Relaxed structures: SnGeSi6

One point defect at a time was put into SnGeSi6: Ge vacancy; Sn vacancy. The perfect cell has 32 atoms. Its lattice was held, and the atoms relaxed.

A neutral Ge vacancy in SnGeSi6 (R3m), 32-atom cell, relaxed in r2SCAN (VASP):
{"group": "R3m", "cell": {"a": 15.861, "c": 9.691}, "sites": [["Ge", "9b", 0.1679, 0.3358, 0.3233], ["Si", "9b", 0.0776, 0.1552, 0.6831], ["Si", "9b", 0.0831, 0.1661, 0.936], ["Si", "9b", 0.1595, 0.0798, 0.5792], ["Si", "9b", 0.1614, 0.0807, 0.3236], ["Si", "18c", 0.0094, 0.2563, 0.0093], ["Si", "18c", 0.0856, 0.4181, 0.9193], ["Sn", "3a", 0, 0, 0.1269], ["Sn", "9b", 0.0009, 0.5004, 0.2592]]}

A neutral Ge vacancy in SnGeSi6 (R3m), 32-atom cell, relaxed in PBE (GPAW):
{"group": "R3m", "cell": {"a": 15.993, "c": 9.764}, "sites": [["Ge", "9b", 0.1679, 0.3358, 0.3233], ["Si", "9b", 0.0775, 0.155, 0.6832], ["Si", "9b", 0.0828, 0.1656, 0.9362], ["Si", "9b", 0.159, 0.0795, 0.5789], ["Si", "9b", 0.1607, 0.0804, 0.3233], ["Si", "18c", 0.0095, 0.2562, 0.0093], ["Si", "18c", 0.086, 0.418, 0.9192], ["Sn", "3a", 0, 0, 0.1266], ["Sn", "9b", 0.0008, 0.5004, 0.2597]]}

A neutral Sn vacancy in SnGeSi6 (R3m), 32-atom cell, spin-polarized, relaxed in PBE (GPAW) (doubtful):
{"group": "R3m", "cell": {"a": 15.993, "c": 9.764}, "sites": [["Ge", "3a", 0, 0, 0.0339], ["Ge", "9b", 0.1673, 0.3346, 0.3182], ["Si", "9b", 0.0784, 0.1567, 0.6735], ["Si", "9b", 0.0825, 0.1651, 0.9235], ["Si", "9b", 0.1604, 0.0802, 0.3265], ["Si", "9b", 0.1607, 0.0803, 0.576], ["Si", "18c", 0.01, 0.2557, 0.0028], ["Si", "18c", 0.0875, 0.4193, 0.9139], ["Sn", "9b", 0.0003, 0.5001, 0.2533]]}
